Crystal record: HfTi2Al2N5 (R-3m)

This crystal was modelled from HfTi2Mo2N5 (R-3m; itself made from TiN by substitution) by replacing Mo by Al.

Method
We optimised the atoms and lattice with plane-wave r2SCAN in our DFT code, keeping the symmetry. For comparison we relaxed it with the machine-learned potential PET-OMat-S and BEEF-vdW (VASP).

Computing times, on virtual CPUs of a shared AMD EPYC server
Method | k-points | One run
r2SCAN (our DFT code) | 11×11×11 | 92 s on 1 CPU
r2SCAN (VASP) | 11×11×11 | not given
BEEF-vdW (VASP) | 11×11×11 | not given
r2SCAN (our DFT code, second run) | 11×11×11 | 46 s on 1 CPU
HSE06 (our DFT code) | 10×10×10 | 42 s on 12 CPUs
PET-OMat-S | n/a | under 1 s on 1 CPU
One run is the wall time to compute the 10-atom cell from scratch, at fixed geometry with those k-points, plus any analysis of its bands, orbitals and charges, which differs between methods.

BEEF-vdW is a GGA with nonlocal correlation for dispersion forces, fitted with surface chemistry in mind. The density of states is a broadened average over interpolated bands, and can be 20% or more from the value at the Fermi level itself.

Structure
data_HfTi2Al2N5
_symmetry_space_group_name_H-M 'R-3m'
_symmetry_Int_Tables_number 166
_cell_length_a 2.979
_cell_length_b 2.979
_cell_length_c 37.064
_cell_angle_alpha 90
_cell_angle_beta 90
_cell_angle_gamma 120
loop_
_atom_site_label
_atom_site_fract_x
_atom_site_fract_y
_atom_site_fract_z
N1 0 0 0
N2 0 0 0.401
N3 0 0 0.2051
Ti1 0 0 0.302
Al1 0 0 0.0971
Hf1 0 0 0.5

Properties
Method | Formation energy (eV/atom) | Volume per atom (Å³) | Bulk modulus (GPa) | Density of states at E_F (states/eV per atom)
r2SCAN | −1.618 | 9.50 | n/a | 0.25
PET-OMat-S | −1.476 | 9.66 | 242 | n/a
BEEF-vdW | −1.374 | 9.65 | n/a | 0.27

It has no band gap in r2SCAN, and the states at the Fermi level are mainly Ti d and Hf d. It has none in HSE06 either.

Stability
At 0 K, PET-OMat-S finds no imaginary vibration in a supercell of 40 atoms.